Relaxed structures: Ba2AuSb

The outermost plane of Sb on both faces of a (110) film of Ba2AuSb was replaced by P, As or Bi. The film has 16 atoms in its cell. They relaxed, at the in-plane lattice that an earlier step gave it.

A (110) film of Ba2AuSb, about 12 Å thick (on the ordered crystal's own axes), relaxed in PBEsol:
16
Lattice="5.7324 0 0 0 8.1069 0 0 0 21.5986" pbc="T T F"
Sb 2.866 0 6.507
Ba 0 2.001 6.52
Ba 0 6.106 6.52
Au 2.866 4.053 6.83
Au 0 0 9.191
Sb 0 4.053 9.297
Ba 2.866 2.004 9.395
Ba 2.866 6.103 9.395
Ba 0 2.049 12.204
Ba 0 6.058 12.204
Sb 2.866 0 12.301
Au 2.866 4.053 12.408
Au 0 0 14.769
Ba 2.866 2.053 15.079
Sb 0 4.053 15.092
Ba 2.866 6.054 15.079

A (110) film of Ba2AuSb, about 12 Å thick (on the ordered crystal's own axes), with P for the outermost Sb, relaxed in PBEsol:
16
Lattice="5.7324 0 0 0 8.1069 0 0 0 21.5827" pbc="T T F"
Ba 0 1.871 6.627
Ba 0 6.236 6.627
P 2.866 0 6.808
Au 2.866 4.053 6.824
Ba 2.866 1.962 9.34
Sb 0 4.053 9.277
Ba 2.866 6.145 9.34
Au 0 0 9.362
Ba 0 2.092 12.243
Au 2.866 4.053 12.221
Ba 0 6.015 12.243
Sb 2.866 0 12.306
Au 0 0 14.758
P 0 4.053 14.775
Ba 2.866 2.182 14.956
Ba 2.866 5.925 14.956

A (110) film of Ba2AuSb, about 12 Å thick (on the ordered crystal's own axes), with As for the outermost Sb, relaxed in PBEsol:
16
Lattice="5.7324 0 0 0 8.1069 0 0 0 21.5827" pbc="T T F"
Ba 0 1.908 6.588
Ba 0 6.199 6.588
As 2.866 0 6.718
Au 2.866 4.053 6.825
Au 0 0 9.305
Sb 0 4.053 9.277
Ba 2.866 1.979 9.359
Ba 2.866 6.128 9.359
Ba 0 2.075 12.223
Ba 0 6.032 12.223
Sb 2.866 0 12.306
Au 2.866 4.053 12.278
Au 0 0 14.758
As 0 4.053 14.865
Ba 2.866 2.146 14.994
Ba 2.866 5.961 14.994

A (110) film of Ba2AuSb, about 12 Å thick (on the ordered crystal's own axes), with Bi for the outermost Sb, relaxed in PBEsol:
16
Lattice="5.7324 0 0 0 8.1069 0 0 0 21.5827" pbc="T T F"
Bi 2.866 0 6.419
Ba 0 2.039 6.493
Ba 0 6.068 6.493
Au 2.866 4.053 6.815
Au 0 0 9.129
Sb 0 4.053 9.297
Ba 2.866 2.012 9.396
Ba 2.866 6.095 9.396
Ba 0 2.042 12.187
Ba 0 6.065 12.187
Sb 2.866 0 12.286
Au 2.866 4.053 12.454
Au 0 0 14.768
Ba 2.866 2.014 15.089
Ba 2.866 6.093 15.089
Bi 0 4.053 15.164
